Orthorhombic Zr4Ta4SiCN4 from first principles

Zr4Ta4SiCN4 was modelled from Nb4CN2 (I-4m2; itself made from Nb4N3 by substitution) by making a 1 + 1 superlattice of Nb and Ta (001) planes, then replacing 50% of the C by Si in an ordered pattern, then replacing Nb by Zr.

Method
Structure relaxed by PBEsol in the program VASP. Also run on that structure: r2SCAN (VASP). Relaxed separately: the machine-learned potential MACE-MPA-0.

Computing times, on virtual CPUs of a shared server
Method | k-points | One run
PBEsol (VASP) | 6×6×5 | 3.8 min on 2 CPUs
r2SCAN (VASP) | 6×6×5 | 2.1 min on 8 CPUs
MACE-MPA-0 | n/a | under 1 s on 1 CPU
One run is the wall time to compute the 14-atom cell from scratch, at fixed geometry with those k-points, plus any analysis of its bands, orbitals and charges, which differs between methods.

A machine-learned potential finds that this structure, once disturbed, distorts and gains at least 13 meV per atom. The density of states is a broadened average over interpolated bands, and can be 20% or more from the value at the Fermi level itself. The formation energy's elemental references include diamond-cubic C.

Structure
Orthorhombic, C222 (No. 21), with a = 6.552 Å, b = 8.911 Å, c = 6.596 Å
Si 2b (0, 1/2, 0)
C 2d (0, 0, 1/2)
N 2a (0, 0, 0), 2c (0, 1/2, 1/2), 4k (1/4, 1/4, 0.744)
Ta 4g (0, 0.234, 0), 4h (0, 0.250, 1/2)
Zr 8l (0.240, 0.008, 0.735)

Properties
Method | Formation energy (eV/atom) | Volume per atom (Å³) | Density of states within 0.4 eV of E_F (states/eV per atom)
PBEsol | −0.924 | 13.75 | 0.44
MACE-MPA-0 | −0.846 | 13.98 | n/a
r2SCAN | n/a | n/a | 0.39

It has no band gap in PBEsol, and the states at the Fermi level are mainly Ta d and Zr d.

Stability
At 0 K, MACE-MPA-0 finds it unstable, with imaginary vibration at the zone centre (down to 28i cm⁻¹).